Crystal record: YSc3In2N6 (C2)

The starting structure is that of ScN (Fm-3m), with 1/3 of the Sc replaced by In and 1/6 of the Sc replaced by Y in one ordered arrangement.

How was it computed?
Structure relaxed by r2SCAN in our DFT code. Relaxed separately: PBEsol (our DFT code) and the machine-learned potential PET-OMat-S.

Computing times, on virtual CPUs of a shared AMD EPYC server
Method | k-points | One run
r2SCAN (our DFT code) | 5×5×5 | 1.7 min on 1 CPU
r2SCAN (VASP) | 5×5×5 | not given
PBEsol (our DFT code) | 5×5×5 | 74 s on 1 CPU
TM (VASP) | 5×5×5 | not given
r2SCAN+D3(BJ)-ATM (our DFT code) | 5×5×5 | 47 s on 1 CPU
HISS (our DFT code) | 3×3×3 | 63 s on 1 CPU
HSE06 (VASP) | 3×3×3 | not given
PET-OMat-S | n/a | under 1 s on 1 CPU
One run is the wall time to compute the 12-atom cell from scratch, at fixed geometry with those k-points, plus any analysis of its bands, orbitals and charges, which differs between methods.

Where are the atoms?
data_YSc3In2N6
_symmetry_space_group_name_H-M 'C2'
_symmetry_Int_Tables_number 5
_cell_length_a 5.671
_cell_length_b 9.868
_cell_length_c 5.625
_cell_angle_alpha 90
_cell_angle_beta 109.56
_cell_angle_gamma 90
loop_
_atom_site_label
_atom_site_fract_x
_atom_site_fract_y
_atom_site_fract_z
N1 0.242 0.1624 0.2487
N2 0.2443 0.4941 0.2462
N3 0.2573 0.8429 0.2425
Sc1 0 0.0009 0
Sc2 0 0.3358 0
Sc3 0 0.4957 0.5
Y1 0 0.6681 0
In1 0 0.1658 0.5
In2 0 0.8349 0.5

Y has 6 N at 2.34 to 2.37 Å; Sc has 6 N at 2.22 to 2.34 Å; In has 6 N at 2.28 to 2.39 Å.

What does the calculation predict?
Property | r2SCAN | PBEsol | PET-OMat-S
Formation energy (eV/atom) | −1.359 | −1.237 | −1.161
Bulk modulus (GPa) | n/a | 191 | 174
Shear modulus (GPa) | n/a | 113 | 100

What is known of its stability?
At 0 K, PBEsol finds no imaginary vibration at the zone centre.